Relaxed structures: Nb5Ni

Biaxial strain was applied to Nb5Ni in the (001) plane. Positive strain is tensile. The atoms and the rest of the lattice relaxed, so that the only stress is the imposed one.

Nb5Ni (Cmmm), relaxed in HSE06:
{"group": "Cmmm", "cell": {"a": 4.582, "b": 13.243, "c": 3.281}, "sites": [["Nb", "2a", 0, 0, 0], ["Nb", "4i", 0, 0.3369, 0], ["Nb", "4j", 0, 0.1632, 0.5], ["Ni", "2c", 0, 0.5, 0.5]]}

Nb5Ni (Cmmm), -2% biaxial strain in the (001) plane, relaxed in r2SCAN:
{"group": "Cmmm", "cell": {"a": 4.48, "b": 13.051, "c": 3.376}, "sites": [["Nb", "2a", 0, 0, 0], ["Nb", "4i", 0, 0.338, 0], ["Nb", "4j", 0, 0.162, 0.5], ["Ni", "2c", 0, 0.5, 0.5]]}

Nb5Ni (Cmmm), -2% biaxial strain in the (001) plane, relaxed in PBEsol:
{"group": "Cmmm", "cell": {"a": 4.436, "b": 12.968, "c": 3.347}, "sites": [["Nb", "2a", 0, 0, 0], ["Nb", "4i", 0, 0.3378, 0], ["Nb", "4j", 0, 0.1622, 0.5], ["Ni", "2c", 0, 0.5, 0.5]]}

Nb5Ni (Cmmm), -2% biaxial strain in the (001) plane, relaxed in HSE06:
{"group": "Cmmm", "cell": {"a": 4.491, "b": 12.979, "c": 3.351}, "sites": [["Nb", "2a", 0, 0, 0], ["Nb", "4i", 0, 0.3371, 0], ["Nb", "4j", 0, 0.1624, 0.5], ["Ni", "2c", 0, 0.5, 0.5]]}

Nb5Ni (Cmmm), -1% biaxial strain in the (001) plane, relaxed in r2SCAN:
{"group": "Cmmm", "cell": {"a": 4.526, "b": 13.184, "c": 3.338}, "sites": [["Nb", "2a", 0, 0, 0], ["Nb", "4i", 0, 0.3378, 0], ["Nb", "4j", 0, 0.1624, 0.5], ["Ni", "2c", 0, 0.5, 0.5]]}

Nb5Ni (Cmmm), -1% biaxial strain in the (001) plane, relaxed in PBEsol:
{"group": "Cmmm", "cell": {"a": 4.481, "b": 13.101, "c": 3.31}, "sites": [["Nb", "2a", 0, 0, 0], ["Nb", "4i", 0, 0.3376, 0], ["Nb", "4j", 0, 0.1625, 0.5], ["Ni", "2c", 0, 0.5, 0.5]]}

Nb5Ni (Cmmm), -1% biaxial strain in the (001) plane, relaxed in HSE06:
{"group": "Cmmm", "cell": {"a": 4.537, "b": 13.112, "c": 3.314}, "sites": [["Nb", "2a", 0, 0, 0], ["Nb", "4i", 0, 0.3368, 0], ["Nb", "4j", 0, 0.1628, 0.5], ["Ni", "2c", 0, 0.5, 0.5]]}

Nb5Ni (Cmmm), +1% biaxial strain in the (001) plane, relaxed in r2SCAN:
{"group": "Cmmm", "cell": {"a": 4.617, "b": 13.45, "c": 3.271}, "sites": [["Nb", "2a", 0, 0, 0], ["Nb", "4i", 0, 0.3375, 0], ["Nb", "4j", 0, 0.163, 0.5], ["Ni", "2c", 0, 0.5, 0.5]]}

Nb5Ni (Cmmm), +1% biaxial strain in the (001) plane, relaxed in PBEsol:
{"group": "Cmmm", "cell": {"a": 4.572, "b": 13.365, "c": 3.242}, "sites": [["Nb", "2a", 0, 0, 0], ["Nb", "4i", 0, 0.3373, 0], ["Nb", "4j", 0, 0.163, 0.5], ["Ni", "2c", 0, 0.5, 0.5]]}

Nb5Ni (Cmmm), +1% biaxial strain in the (001) plane, relaxed in HSE06:
{"group": "Cmmm", "cell": {"a": 4.628, "b": 13.376, "c": 3.254}, "sites": [["Nb", "2a", 0, 0, 0], ["Nb", "4i", 0, 0.3368, 0], ["Nb", "4j", 0, 0.1634, 0.5], ["Ni", "2c", 0, 0.5, 0.5]]}

Nb5Ni (Cmmm), +2% biaxial strain in the (001) plane, relaxed in r2SCAN:
{"group": "Cmmm", "cell": {"a": 4.663, "b": 13.583, "c": 3.238}, "sites": [["Nb", "2a", 0, 0, 0], ["Nb", "4i", 0, 0.3376, 0], ["Nb", "4j", 0, 0.1633, 0.5], ["Ni", "2c", 0, 0.5, 0.5]]}

Nb5Ni (Cmmm), +2% biaxial strain in the (001) plane, relaxed in PBEsol:
{"group": "Cmmm", "cell": {"a": 4.617, "b": 13.498, "c": 3.209}, "sites": [["Nb", "2a", 0, 0, 0], ["Nb", "4i", 0, 0.3373, 0], ["Nb", "4j", 0, 0.1633, 0.5], ["Ni", "2c", 0, 0.5, 0.5]]}

Nb5Ni (Cmmm), +2% biaxial strain in the (001) plane, relaxed in HSE06:
{"group": "Cmmm", "cell": {"a": 4.674, "b": 13.509, "c": 3.225}, "sites": [["Nb", "2a", 0, 0, 0], ["Nb", "4i", 0, 0.337, 0], ["Nb", "4j", 0, 0.1636, 0.5], ["Ni", "2c", 0, 0.5, 0.5]]}

Nb5Ni (Cmmm), +2% biaxial strain in the (001) plane, other dimensions held, relaxed in r2SCAN:
{"group": "Cmmm", "cell": {"a": 4.663, "b": 13.583, "c": 3.303}, "sites": [["Nb", "2a", 0, 0, 0], ["Nb", "4i", 0, 0.3374, 0], ["Nb", "4j", 0, 0.1631, 0.5], ["Ni", "2c", 0, 0.5, 0.5]]}

Nb5Ni (Cmmm), +2% biaxial strain in the (001) plane, other dimensions held, relaxed in PBEsol:
{"group": "Cmmm", "cell": {"a": 4.617, "b": 13.498, "c": 3.275}, "sites": [["Nb", "2a", 0, 0, 0], ["Nb", "4i", 0, 0.3372, 0], ["Nb", "4j", 0, 0.1631, 0.5], ["Ni", "2c", 0, 0.5, 0.5]]}

Nb5Ni (Cmmm), +2% biaxial strain in the (001) plane, other dimensions held, relaxed in HSE06:
{"group": "Cmmm", "cell": {"a": 4.674, "b": 13.509, "c": 3.281}, "sites": [["Nb", "2a", 0, 0, 0], ["Nb", "4i", 0, 0.3367, 0], ["Nb", "4j", 0, 0.1635, 0.5], ["Ni", "2c", 0, 0.5, 0.5]]}
